Relaxed structures: Nb2RhS6

Sheets with different numbers of layers were taken from layered Nb2RhS6, stacked as in the bulk. Each sheet stands free in vacuum, and its atoms and in-plane lattice relaxed.

Nb2RhS6 (C2/m), relaxed in rVV10:
{"group": "C2/m", "cell": {"a": 12.04, "b": 3.248, "c": 10.104, "beta": 116.16}, "sites": [["Nb", "4i", 0.1833, 0.5, 0.2908], ["Rh", "2a", 0, 0, 0], ["S", "4i", 0.0081, 0, 0.2367], ["S", "4i", 0.1585, 0.5, 0.5394], ["S", "4i", 0.2172, 0, 0.1244]]}

A sheet of Nb2RhS6 (C2/m), 1 layer, relaxed in r2SCAN+D3(BJ):
9
Lattice="9.1923 -0.0091 0 -0.5584 3.164 0 0 0 16.6777" pbc="T T F"
S 1.402 0.247 6.511
S 4.33 0.764 7.046
S 6.744 2.821 7.052
Nb 2.383 2.052 7.886
Rh 0 0 8.339
Nb 6.251 1.103 8.792
S 1.89 0.334 9.625
S 4.304 2.391 9.632
S 7.232 2.908 10.166

A sheet of Nb2RhS6 (C2/m), 1 layer, relaxed in rVV10:
9
Lattice="9.3128 -0.0051 0 -0.5643 3.1976 0 0 0 16.6777" pbc="T T F"
S 1.425 0.252 6.483
S 4.384 0.774 7.025
S 6.83 2.854 7.03
Nb 2.413 2.074 7.884
Rh 0 0 8.339
Nb 6.335 1.118 8.793
S 1.919 0.339 9.648
S 4.365 2.419 9.652
S 7.323 2.941 10.194

A sheet of Nb2RhS6 (C2/m), 2 layers, relaxed in r2SCAN+D3(BJ):
18
Lattice="9.2023 -0.0062 0 -0.558 3.1619 0 0 0 22.6108" pbc="T T F"
S 1.4 0.247 6.53
S 4.332 0.764 7.057
S 6.756 2.822 7.064
Nb 2.386 2.051 7.901
Rh -0.001 0 8.358
Nb 6.25 1.103 8.8
S 1.893 0.334 9.638
S 4.306 2.39 9.648
S 7.23 2.906 10.168
S 0.141 1.655 12.443
S 6.036 1.065 12.972
S 3.065 2.171 12.963
Nb 1.679 0.296 13.811
Rh 7.929 1.399 14.253
Nb 4.985 2.51 14.71
S 0.615 1.739 15.547
S 3.597 0.635 15.553
S 6.529 1.152 16.081

A sheet of Nb2RhS6 (C2/m), 2 layers, relaxed in rVV10:
18
Lattice="9.3272 -0.0026 0 -0.5643 3.1977 0 0 0 22.6108" pbc="T T F"
S 1.43 0.252 6.478
S 4.392 0.775 7.016
S 6.849 2.857 7.019
Nb 2.422 2.076 7.875
Rh 0.004 0.001 8.334
Nb 6.342 1.119 8.779
S 1.926 0.34 9.636
S 4.373 2.42 9.65
S 7.328 2.942 10.173
S 0.144 1.674 12.438
S 6.111 1.078 12.975
S 3.099 2.196 12.961
Nb 1.694 0.299 13.832
Rh 8.033 1.418 14.277
Nb 5.05 2.54 14.736
S 3.645 0.643 15.595
S 0.623 1.759 15.592
S 6.607 1.166 16.133
